Relaxed structures: CoSe

Hydrostatic pressure was applied to CoSe. The atoms and the lattice relaxed at each pressure.

CoSe (P63/mmc), at 2 GPa, relaxed in PBEsol (VASP):
{"group": "P6_3/mmc", "cell": {"a": 3.536, "c": 5.084}, "sites": [["Co", "2a", 0, 0, 0], ["Se", "2c", "1/3", "2/3", 0.25]]}

CoSe (P63/mmc), at 4 GPa, relaxed in PBEsol (VASP):
{"group": "P6_3/mmc", "cell": {"a": 3.522, "c": 5.065}, "sites": [["Co", "2a", 0, 0, 0], ["Se", "2c", "1/3", "2/3", 0.25]]}

CoSe (P63/mmc), at 8 GPa, relaxed in PBEsol (VASP):
{"group": "P6_3/mmc", "cell": {"a": 3.496, "c": 5.03}, "sites": [["Co", "2a", 0, 0, 0], ["Se", "2c", "1/3", "2/3", 0.25]]}
